Computed properties of LiHgPO4 (Pnma)

LiHgPO4 was modelled from LiCdPO4 (Pnma) by replacing Cd by Hg.

PBEsol: plane-wave DFT (VASP), gave the structure
PBE0@PBE: hybrid DFT (GPAW), at the PBEsol geometry
SevenNet-0: machine-learned potential, relaxed for itself

Computing times, on virtual CPUs of a shared server
Method | k-points | One run
PBEsol (VASP) | 2×3×4 | not given
r2SCAN (VASP) | 2×3×4 | not given
PBE0@PBE (GPAW) | 1×2×3 | 2.7 min on 6 CPUs
SevenNet-0 | n/a | under 1 s on 1 CPU
One run is the wall time to compute the 28-atom cell from scratch, at fixed geometry with those k-points, plus any analysis of its bands, orbitals and charges, which differs between methods.

Spin-orbit coupling is left out of the properties listed below, though the crystal holds Hg. The formation energy's elemental references include orthorhombic P.

data_LiHgPO4
_symmetry_space_group_name_H-M 'Pnma'
_symmetry_Int_Tables_number 62
_cell_length_a 10.993
_cell_length_b 6.404
_cell_length_c 4.805
_cell_angle_alpha 90
_cell_angle_beta 90
_cell_angle_gamma 90
loop_
_atom_site_label
_atom_site_fract_x
_atom_site_fract_y
_atom_site_fract_z
Li1 0 0 0.5
O1 0.1525 0.5564 0.2379
O2 0.4137 0.25 0.2864
O3 0.0432 0.25 0.7632
P1 0.0862 0.75 0.105
Hg1 0.2134 0.25 0.0531

Li has 6 O at 2.09 to 2.31 and 2 P at 2.66 Å; Hg has 6 O at 2.26 to 2.47 Å.

At 0 K, SevenNet-0 finds it unstable, with imaginary vibration at the zone centre (down to 117i cm⁻¹).

Property | Method and value
Band gap (eV) | PBEsol gives 1.57, PBE0@PBE gives 4.08
Formation energy (eV/atom) | PBEsol gives −1.824
Volume per atom (Å³) | PBEsol gives 12.08, SevenNet-0 gives 12.63
Bulk modulus (GPa) | SevenNet-0 gives 66
Harmonic-mean electron mass (m_e) | PBEsol gives 0.419
Harmonic-mean hole mass (m_e) | PBEsol gives 1.76

In PBEsol the gap is direct; the valence edge is mainly O p; the conduction edge is mainly Hg s and O s.